Computed properties of Ge4STe3 (R-3m)

Ge4STe3 was modelled from Pb4STe3 (R-3m; itself made from PbTe by substitution) by replacing Pb by Ge.

r2SCAN: meta-GGA DFT (our DFT code), gave the structure
HSE06: hybrid DFT (our DFT code), at the r2SCAN geometry
PBEsol: plane-wave DFT (our DFT code), relaxed for itself
HISS+SOC: hybrid DFT (our DFT code), at the r2SCAN geometry

Computing times, on virtual CPUs of a shared AMD EPYC server
Method | k-points | One run
r2SCAN (our DFT code) | 7×7×7 | 63 s on 1 CPU
r2SCAN (VASP) | 7×7×7 | not given
PBEsol (our DFT code) | 7×7×7 | 50 s on 1 CPU
MGGAC (VASP) | 7×7×7 | not given
HSE06 (our DFT code) | 4×4×4 | 53 s on 2 CPUs
HISS+SOC (our DFT code) | 4×4×4 | 3.1 min on 8 CPUs
One run is the wall time to compute the 8-atom cell from scratch, at fixed geometry with those k-points, plus any analysis of its bands, orbitals and charges, which differs between methods.

A machine-learned potential finds that this structure, once disturbed, distorts and gains at least 31 meV per atom. The formation energy's elemental references include the S8 molecule. HISS is a doubly range-separated hybrid on PBE, with exact exchange only at middle range.

Property | Method and value
Band gap (eV) | r2SCAN gives 0.15, HSE06 gives 0.46, PBEsol gives 0.11, HISS+SOC gives 0.37
Formation energy (eV/atom) | r2SCAN gives −0.011, PBEsol gives −0.118
Volume per atom (Å³) | r2SCAN gives 24.78, PBEsol gives 23.91
Bulk modulus (GPa) | PBEsol gives 59
Shear modulus (GPa) | PBEsol gives 46
Debye temperature from elasticity (K) | PBEsol gives 312
Highest TO phonon at Γ (cm⁻¹) | PBEsol gives 203

The r2SCAN gap is so narrow that the bands may be crossed or inverted.

The polar vibrations of monochalcogenides of Ge, Sn or Pb are sensitive to the pseudopotential, the basis and, with a narrow gap or none, the k-mesh. Under one functional, two programs can differ on them by tens of cm⁻¹, and even on whether the cell is stable, so a difference between methods needn't come from the functional. At 0 K, PBEsol finds it unstable, with imaginary vibration at the zone centre (down to 102i cm⁻¹).

data_Ge4STe3
_symmetry_space_group_name_H-M 'R-3m'
_symmetry_Int_Tables_number 166
_cell_length_a 4.131
_cell_length_b 4.131
_cell_length_c 40.227
_cell_angle_alpha 90
_cell_angle_beta 90
_cell_angle_gamma 120
loop_
_atom_site_label
_atom_site_fract_x
_atom_site_fract_y
_atom_site_fract_z
S1 0 0 0
Te1 0 0 0.2543
Te2 0 0 0.5
Ge1 0 0 0.1229
Ge2 0 0 0.3686